Relaxed structures: Mg2ZnO3

In Mg2ZnO3, one Zn atom in 4 was replaced by Li, B or Ag. All runs used one cell of 24 atoms, in which the atoms and the lattice relaxed.

Li substituting for Zn in Mg2ZnO3 (P-3m1), 1 in 4, relaxed in PBEsol (VASP):
{"group": "P-3m1", "cell": {"a": 5.96, "c": 7.286}, "sites": [["Li", "1b", 0, 0, 0.5], ["Mg", "2d", "1/3", "2/3", 0.8344], ["Mg", "6i", 0.1657, 0.3314, 0.1684], ["O", "1a", 0, 0, 0], ["O", "2d", "1/3", "2/3", 0.3282], ["O", "3e", 0, 0.5, 0], ["O", "6i", 0.169, 0.3379, 0.6709], ["Zn", "3f", 0, 0.5, 0.5]]}

B substituting for Zn in Mg2ZnO3 (P-3m1), 1 in 4, relaxed in PBEsol (VASP):
24
Lattice="6.0902 -0.0735 0.3117 -3.1087 5.3845 0 0.3786 0.2186 7.4446" pbc="T T T"
O 2.932 -0.019 0.183
O 1.438 2.569 0.183
O 2.95 5.307 0.332
Mg -0.095 1.713 1.35
Mg 2.943 1.713 1.409
Mg -1.684 4.466 1.35
Mg 1.425 4.426 1.517
O -0.19 3.494 2.382
O 4.358 0.852 2.537
O 2.905 3.369 2.537
O 1.222 0.719 2.667
Zn 4.531 2.63 3.8
B 1.03 0.608 4.028
Zn 1.73 3.143 4.049
Zn 0.466 5.332 4.049
O 0.483 1.654 4.817
O -1.446 4.996 4.817
O 3.44 1.999 5.282
O 1.776 4.629 5.458
Mg 1.907 1.115 6.403
Mg 4.935 1.057 6.465
Mg 3.371 3.766 6.465
Mg 0.392 3.83 6.605
O 4.883 2.833 7.605

Ag substituting for Zn in Mg2ZnO3 (P-3m1), 1 in 4, spin-polarized, relaxed in PBEsol (VASP):
{"group": "P-3m1", "cell": {"a": 6.037, "c": 7.39}, "sites": [["Ag", "1b", 0, 0, 0.5], ["Mg", "2d", "1/3", "2/3", 0.8409], ["Mg", "6i", 0.1667, 0.3335, 0.1656], ["O", "1a", 0, 0, 0], ["O", "2d", "1/3", "2/3", 0.3296], ["O", "3e", 0, 0.5, 0], ["O", "6i", 0.1734, 0.3468, 0.6798], ["Zn", "3f", 0, 0.5, 0.5]]}
